Relaxed structures: SrCu2SiS4

Films of SrCu2SiS4 with (100) faces were cut to different thicknesses. Each has the bulk's composition, and bare surfaces. Indices refer to the conventional cell of the ordered crystal (I-42m). The in-plane lattice was held at the bulk's, and all atoms relaxed.

The (100) surface of SrCu2SiS4 (I-42m), 6.1 Å film, relaxed in HSE06:
16
Lattice="6.2472 0 0 0 8.2118 0 0 0 18.4895" pbc="T T F"
S 4.261 1.438 6.41
S 1.986 6.774 6.41
Si 3.124 0 7.469
Sr 3.124 4.106 7.6
Cu 5.892 1.58 7.993
Cu 0.355 6.632 7.993
S 1.77 1.193 8.724
S 4.477 7.019 8.724
S 4.894 2.913 9.765
S 1.354 5.299 9.765
Cu 2.769 2.526 10.497
Cu 3.479 5.686 10.497
Sr 0 0 10.89
Si 0 4.106 11.021
S 1.138 2.668 12.08
S 5.11 5.544 12.08

The (100) surface of SrCu2SiS4 (I-42m), 6.1 Å film, relaxed in PBEsol:
16
Lattice="6.1369 0 0 0 8.1438 0 0 0 18.4895" pbc="T T F"
S 4.242 1.429 6.424
S 1.895 6.714 6.424
Si 3.068 0 7.469
Sr 3.068 4.072 7.594
Cu 5.717 1.587 8.107
Cu 0.42 6.556 8.107
S 1.699 1.208 8.72
S 4.438 6.936 8.72
S 4.767 2.864 9.769
S 1.37 5.28 9.769
Cu 2.649 2.484 10.382
Cu 3.488 5.659 10.382
Sr 0 0 10.895
Si 0 4.072 11.021
S 1.173 2.643 12.065
S 4.964 5.501 12.065

The (100) surface of SrCu2SiS4 (I-42m), 6.1 Å film, relaxed in r2SCAN:
16
Lattice="6.2078 0 0 0 8.1944 0 0 0 18.4895" pbc="T T F"
S 4.286 1.414 6.418
S 1.922 6.781 6.418
Si 3.104 0 7.465
Sr 3.104 4.097 7.581
Cu 5.835 1.595 8.059
Cu 0.373 6.6 8.059
S 1.748 1.215 8.72
S 4.46 6.98 8.72
S 4.852 2.883 9.769
S 1.356 5.312 9.769
Cu 2.731 2.502 10.431
Cu 3.477 5.692 10.431
Sr 0 0 10.908
Si 0 4.097 11.025
S 1.182 2.683 12.071
S 5.026 5.511 12.071

The (100) surface of SrCu2SiS4 (I-42m), 9.2 Å film, relaxed in HSE06:
24
Lattice="6.2472 0 0 0 8.2118 0 0 0 21.5581" pbc="T T F"
S 4.238 1.456 6.193
S 2.009 6.756 6.193
Si 3.124 0 7.28
Cu 6.081 1.321 7.422
Cu 0.166 6.89 7.422
Sr 3.124 4.106 7.563
S 1.776 1.207 8.502
S 4.471 7.004 8.502
S 4.999 2.832 9.597
S 1.248 5.38 9.597
Sr 0 0 10.779
Cu 3.124 2.635 10.779
Si 0 4.106 10.779
Cu 3.124 5.577 10.779
S 1.248 2.832 11.962
S 4.999 5.38 11.962
S 4.471 1.207 13.056
S 1.776 7.004 13.056
Sr 3.124 4.106 13.996
Cu 0.166 1.321 14.136
Cu 6.081 6.89 14.136
Si 3.124 0 14.278
S 2.009 1.456 15.365
S 4.238 6.756 15.365

The (100) surface of SrCu2SiS4 (I-42m), 9.2 Å film, relaxed in PBEsol:
24
Lattice="6.1369 0 0 0 8.1438 0 0 0 21.5581" pbc="T T F"
S 4.28 1.378 6.38
S 1.857 6.766 6.38
Si 3.068 0 7.453
Sr 3.068 4.072 7.67
Cu 5.896 1.387 7.915
Cu 0.241 6.756 7.915
S 1.819 1.26 8.742
S 4.318 6.884 8.742
S 4.887 2.793 9.597
S 1.25 5.351 9.597
Sr 0 0 10.779
Cu 3.068 2.192 10.779
Si 0 4.072 10.779
Cu 3.068 5.951 10.779
S 1.25 2.793 11.961
S 4.887 5.351 11.961
S 4.318 1.26 12.816
S 1.819 6.884 12.816
Cu 0.241 1.387 13.644
Cu 5.896 6.756 13.644
Sr 3.068 4.072 13.889
Si 3.068 0 14.105
S 1.857 1.378 15.178
S 4.28 6.766 15.178

The (100) surface of SrCu2SiS4 (I-42m), 9.2 Å film, relaxed in r2SCAN:
24
Lattice="6.2078 0 0 0 8.1944 0 0 0 21.5581" pbc="T T F"
S 4.254 1.43 6.201
S 1.953 6.764 6.201
Si 3.104 0 7.288
Cu 6.046 1.282 7.475
Sr 3.104 4.097 7.549
Cu 0.162 6.913 7.475
S 1.773 1.23 8.518
S 4.435 6.964 8.518
S 4.959 2.814 9.595
S 1.248 5.38 9.595
Sr 0 0 10.779
Cu 3.104 2.714 10.779
Si 0 4.097 10.779
Cu 3.104 5.48 10.779
S 1.248 2.814 11.963
S 4.959 5.38 11.963
S 4.435 1.23 13.04
S 1.773 6.964 13.04
Sr 3.104 4.097 14.009
Cu 0.162 1.282 14.083
Cu 6.046 6.913 14.083
Si 3.104 0 14.27
S 1.953 1.43 15.358
S 4.254 6.764 15.358

The (100) surface of SrCu2SiS4 (I-42m), 12.3 Å film, relaxed in HSE06:
32
Lattice="6.2472 0 0 0 8.2118 0 0 0 24.6267" pbc="T T F"
S 4.262 1.424 6.164
S 1.985 6.788 6.164
Si 3.124 0 7.237
Sr 3.124 4.106 7.346
Cu 5.925 1.486 7.717
Cu 0.323 6.726 7.717
S 1.776 1.168 8.508
S 4.471 7.044 8.508
S 4.953 2.887 9.431
S 1.295 5.324 9.431
Cu 2.859 2.399 10.205
Cu 3.389 5.813 10.205
Si 0 4.106 10.648
Sr 0 0 10.85
S 1.239 2.814 11.789
S 5.008 5.398 11.789
S 4.363 1.292 12.838
S 1.885 6.92 12.838
Sr 3.124 4.106 13.777
Si 3.124 0 13.979
Cu 5.982 1.707 14.422
Cu 0.265 6.505 14.422
S 1.829 1.218 15.196
S 4.418 6.993 15.196
S 4.899 2.938 16.119
S 1.348 5.274 16.119
Cu 2.801 2.62 16.91
Cu 3.446 5.592 16.91
Sr 0 0 17.281
Si 0 4.106 17.389
S 1.139 2.682 18.463
S 5.109 5.53 18.463

The (100) surface of SrCu2SiS4 (I-42m), 12.3 Å film, relaxed in PBEsol:
32
Lattice="6.1369 0 0 0 8.1438 0 0 0 24.6267" pbc="T T F"
S 4.244 1.411 6.211
S 1.893 6.733 6.211
Si 3.068 0 7.271
Sr 3.068 4.072 7.378
Cu 5.765 1.432 7.861
Cu 0.372 6.711 7.861
S 1.721 1.181 8.55
S 4.416 6.963 8.55
S 4.83 2.834 9.458
S 1.307 5.309 9.458
Cu 2.76 2.411 10.169
Cu 3.377 5.733 10.169
Si 0 4.072 10.671
Sr 0 0 10.875
S 1.243 2.76 11.8
S 4.894 5.383 11.8
S 4.312 1.311 12.827
S 1.825 6.832 12.827
Sr 3.068 4.072 13.752
Si 3.068 0 13.955
Cu 5.828 1.661 14.458
Cu 0.309 6.482 14.458
S 1.761 1.238 15.169
S 4.376 6.906 15.169
S 4.789 2.891 16.076
S 1.348 5.252 16.076
Cu 2.697 2.639 16.765
Cu 3.44 5.504 16.765
Sr 0 0 17.248
Si 0 4.072 17.355
S 1.176 2.661 18.415
S 4.961 5.483 18.415

The (100) surface of SrCu2SiS4 (I-42m), 12.3 Å film, relaxed in r2SCAN:
32
Lattice="6.2078 0 0 0 8.1944 0 0 0 24.6267" pbc="T T F"
S 4.287 1.397 6.163
S 1.92 6.798 6.163
Si 3.104 0 7.226
Sr 3.104 4.097 7.324
Cu 5.878 1.47 7.768
Cu 0.33 6.725 7.768
S 1.763 1.189 8.502
S 4.445 7.006 8.502
S 4.911 2.857 9.428
S 1.297 5.338 9.428
Cu 2.824 2.416 10.156
Cu 3.384 5.779 10.156
Si 0 4.097 10.64
Sr 0 0 10.849
S 1.259 2.807 11.768
S 4.949 5.388 11.768
S 4.363 1.29 12.859
S 1.845 6.904 12.859
Sr 3.104 4.097 13.778
Si 3.104 0 13.986
Cu 5.928 1.681 14.471
Cu 0.28 6.513 14.471
S 1.807 1.24 15.199
S 4.401 6.954 15.199
S 4.867 2.908 16.124
S 1.341 5.286 16.124
Cu 2.774 2.627 16.859
Cu 3.434 5.567 16.859
Sr 0 0 17.303
Si 0 4.097 17.401
S 1.183 2.7 18.463
S 5.024 5.494 18.463

The (100) surface of SrCu2SiS4 (I-42m), 15.3 Å film, relaxed in HSE06:
40
Lattice="6.2472 0 0 0 8.2118 0 0 0 27.6953" pbc="T T F"
S 4.296 1.394 6.31
S 1.952 6.818 6.31
Si 3.124 0 7.389
Sr 3.124 4.106 7.556
Cu 5.998 1.492 7.806
Cu 0.249 6.72 7.806
S 1.837 1.222 8.668
S 4.411 6.99 8.668
S 4.966 2.902 9.534
S 1.281 5.31 9.534
Cu 3.049 2.121 10.634
Cu 3.198 6.091 10.634
Si 0 4.106 10.734
Sr 0 0 10.784
S 1.2 2.827 11.933
S 5.048 5.385 11.933
S 4.318 1.258 12.626
S 1.929 6.954 12.626
Si 3.124 0 13.848
Cu 0 1.991 13.848
Sr 3.124 4.106 13.848
Cu 0 6.221 13.848
S 1.929 1.258 15.069
S 4.318 6.954 15.069
S 5.048 2.827 15.763
S 1.2 5.385 15.763
Sr 0 0 16.911
Si 0 4.106 16.961
Cu 3.198 2.121 17.061
Cu 3.049 6.091 17.061
S 1.281 2.902 18.161
S 4.966 5.31 18.161
S 4.411 1.222 19.027
S 1.837 6.99 19.027
Cu 0.249 1.492 19.89
Cu 5.998 6.72 19.89
Sr 3.124 4.106 20.14
Si 3.124 0 20.306
S 1.952 1.394 21.385
S 4.296 6.818 21.385

The (100) surface of SrCu2SiS4 (I-42m), 15.3 Å film, relaxed in PBEsol:
40
Lattice="6.1369 0 0 0 8.1438 0 0 0 27.6953" pbc="T T F"
S 4.291 1.365 6.428
S 1.846 6.779 6.428
Si 3.068 0 7.498
Sr 3.068 4.072 7.64
Cu 5.857 1.456 8.028
Cu 0.28 6.688 8.028
S 1.805 1.25 8.79
S 4.332 6.894 8.79
S 4.841 2.859 9.604
S 1.296 5.285 9.604
Cu 2.986 2.058 10.695
Cu 3.151 6.085 10.695
Si 0 4.072 10.795
Sr 0 0 10.866
S 1.189 2.77 11.989
S 4.948 5.374 11.989
S 4.245 1.285 12.628
S 1.892 6.858 12.628
Si 3.068 0 13.848
Cu 0 1.993 13.848
Sr 3.068 4.072 13.848
Cu 0 6.15 13.848
S 1.892 1.285 15.067
S 4.245 6.858 15.067
S 4.948 2.77 15.707
S 1.189 5.374 15.707
Sr 0 0 16.829
Si 0 4.072 16.901
Cu 3.151 2.058 17
Cu 2.986 6.085 17
S 1.296 2.859 18.091
S 4.841 5.285 18.091
S 4.332 1.25 18.905
S 1.805 6.894 18.905
Cu 0.28 1.456 19.667
Cu 5.857 6.688 19.667
Sr 3.068 4.072 20.055
Si 3.068 0 20.197
S 1.846 1.365 21.267
S 4.291 6.779 21.267

The (100) surface of SrCu2SiS4 (I-42m), 15.3 Å film, relaxed in r2SCAN:
40
Lattice="6.2078 0 0 0 8.1944 0 0 0 27.6953" pbc="T T F"
S 4.327 1.357 6.355
S 1.881 6.837 6.355
Si 3.104 0 7.427
Sr 3.104 4.097 7.566
Cu 5.959 1.482 7.907
Cu 0.249 6.712 7.907
S 1.836 1.25 8.713
S 4.372 6.944 8.713
S 4.919 2.887 9.559
S 1.289 5.307 9.559
Cu 3.029 2.106 10.657
Cu 3.179 6.088 10.657
Sr 0 0 10.81
Si 0 4.097 10.753
S 1.194 2.807 11.95
S 5.013 5.388 11.95
S 4.294 1.269 12.629
S 1.914 6.925 12.629
Si 3.104 0 13.848
Cu 0 1.995 13.848
Sr 3.104 4.097 13.848
Cu 0 6.2 13.848
S 1.914 1.269 15.066
S 4.294 6.925 15.066
S 5.013 2.807 15.745
S 1.194 5.388 15.745
Sr 0 0 16.885
Si 0 4.097 16.942
Cu 3.179 2.106 17.038
Cu 3.029 6.088 17.038
S 1.289 2.887 18.137
S 4.919 5.307 18.137
S 4.372 1.25 18.982
S 1.836 6.944 18.982
Cu 0.249 1.482 19.789
Cu 5.959 6.712 19.789
Sr 3.104 4.097 20.129
Si 3.104 0 20.268
S 1.881 1.357 21.34
S 4.327 6.837 21.34
